Computed properties of Ca2YNbO6 (Cc)

Ca2YNbO6 was built from Mg2InVO6 (Cc; itself made from MgSiO3 by substitution) by replacing In by Y, then replacing V by Nb, then replacing Mg by Ca.

VASP relaxed the cell in r2SCAN, with PBE PAW potentials (O, Ca_sv, Y_sv, Nb_sv), a 520 eV cutoff, Gaussian smearing of 0.02 eV. A copy was also relaxed with PBE (VASP) and the machine-learned potential MACE-MPA-0.

Computing times, on virtual CPUs of a shared server
Method | k-points | One run
r2SCAN (VASP) | 3×3×4 | 4.3 min on 8 CPUs
PBE (VASP) | 3×3×4 | 4.3 min on 2 CPUs
TPSS (VASP) | 3×3×4 | 6.1 min on 8 CPUs
MACE-MPA-0 | n/a | under 1 s on 1 CPU
One run is the wall time to compute the 20-atom cell from scratch, at fixed geometry with those k-points, plus any analysis of its bands, orbitals and charges, which differs between methods.

Band gap (eV): r2SCAN gives 3.80, PBE gives 3.52
Formation energy (eV/atom): r2SCAN gives −3.299, PBE gives −3.038
Volume per atom (Å³): r2SCAN gives 14.72, PBE gives 15.33, MACE-MPA-0 gives 15.55
Harmonic-mean electron mass (m_e): r2SCAN gives 3.083

In r2SCAN the gap is indirect; the valence edge is mainly O p; the conduction edge is mainly Nb d.

A sample of this composition has been made, with a cell that fits P21/c (Barnes et al., 2006).

At 0 K, MACE-MPA-0 finds it unstable against strain.

data_Ca2YNbO6
_symmetry_space_group_name_H-M 'Cc'
_symmetry_Int_Tables_number 9
_cell_length_a 12.174
_cell_length_b 8.124
_cell_length_c 6.169
_cell_angle_alpha 90
_cell_angle_beta 105.19
_cell_angle_gamma 90
loop_
_atom_site_label
_atom_site_fract_x
_atom_site_fract_y
_atom_site_fract_z
O1 0.3741 0.0188 0.9802
O2 0.3007 0.6365 0.1956
O3 0.1876 0.2079 0.2858
O4 0.1579 0.5507 0.4876
O5 0.079 0.1253 0.6435
O6 0.403 0.3692 0.3805
Ca1 0.4913 0.1556 0.2662
Ca2 0.0001 0.0927 0.2666
Nb1 0.2484 0.4222 0.3287
Y1 0.2578 0.0994 0.6654